Relaxed structures: Li

One point defect at a time was put into pure Li: Li vacancy (site 1 of 2); Li vacancy (site 2 of 2); Li interstitial. The perfect cell has 48 atoms. Its lattice was held, and the atoms relaxed.

A neutral Li vacancy (site 1 of 2) in Li (R-3m), 48-atom cell, relaxed in PBEsol (GPAW):
{"group": "R3m", "cell": {"a": 12.218, "c": 22.725}, "sites": [["Li", "3a", 0, 0, 0.2783], ["Li", "3a", 0, 0, 0.5002], ["Li", "9b", 0.0007, 0.5003, 0.7224], ["Li", "9b", 0.0828, 0.1656, 0.1672], ["Li", "9b", 0.083, 0.1659, 0.9431], ["Li", "9b", 0.0836, 0.1673, 0.3894], ["Li", "9b", 0.1642, 0.0821, 0.8307], ["Li", "9b", 0.1654, 0.0827, 0.6118], ["Li", "9b", 0.1665, 0.0833, 0.0555], ["Li", "9b", 0.1685, 0.337, 0.8352], ["Li", "9b", 0.1689, 0.3378, 0.6089], ["Li", "18c", 0, 0.2507, 0.5001], ["Li", "18c", 0.001, 0.2502, 0.2791], ["Li", "18c", 0.0015, 0.2485, 0.722]]}

A neutral Li vacancy (site 2 of 2) in Li (R-3m), 48-atom cell, relaxed in PBEsol (GPAW):
{"group": "R-3m", "cell": {"a": 12.218, "c": 22.725}, "sites": [["Li", "6c", 0, 0, 0.2223], ["Li", "9e", 0, 0.5, 0], ["Li", "18f", 0, 0.2478, 0], ["Li", "18h", 0.0039, 0.5019, 0.2205], ["Li", "18h", 0.0826, 0.1652, 0.4439], ["Li", "18h", 0.0826, 0.1653, 0.8896], ["Li", "18h", 0.0835, 0.1671, 0.6667], ["Li", "36i", 0.0003, 0.2502, 0.7776]]}

A neutral Li interstitial in Li (R-3m), 48-atom cell, relaxed in PBEsol (GPAW):
{"group": "P-1", "cell": {"a": 10.351, "b": 10.351, "c": 10.351, "alpha": 72.34, "beta": 72.34, "gamma": 72.34}, "sites": [["Li", "1a", 0, 0, 0], ["Li", "1e", 0.5, 0.5, 0], ["Li", "1f", 0.5, 0, 0.5], ["Li", "2i", 0.0012, 0.741, 0.2604], ["Li", "2i", 0.0287, 0.0244, 0.2676], ["Li", "2i", 0.0288, 0.2667, 0.0202], ["Li", "2i", 0.0289, 0.5313, 0.8215], ["Li", "2i", 0.0297, 0.8153, 0.5281], ["Li", "2i", 0.0549, 0.5472, 0.5595], ["Li", "2i", 0.2143, 0.2237, 0.2233], ["Li", "2i", 0.2233, 0.7228, 0.7233], ["Li", "2i", 0.2322, 0.9767, 0.4713], ["Li", "2i", 0.2337, 0.4708, 0.9784], ["Li", "2i", 0.2397, 0.2594, 0.4994], ["Li", "2i", 0.2402, 0.5005, 0.2603], ["Li", "2i", 0.2503, 0.0044, 0.7505], ["Li", "2i", 0.2513, 0.7509, 0.0034], ["Li", "2i", 0.2752, 0.2873, 0.7754], ["Li", "2i", 0.2775, 0.7772, 0.2846], ["Li", "2i", 0.2801, 0.0278, 0.0272], ["Li", "2i", 0.3192, 0.5315, 0.5275], ["Li", "2i", 0.4721, 0.2192, 0.9725], ["Li", "2i", 0.4728, 0.9724, 0.2201], ["Li", "2i", 0.4766, 0.4709, 0.7334], ["Li", "2i", 0.4792, 0.7328, 0.4712], ["Li", "2i", 0.4961, 0.2494, 0.2489]]}
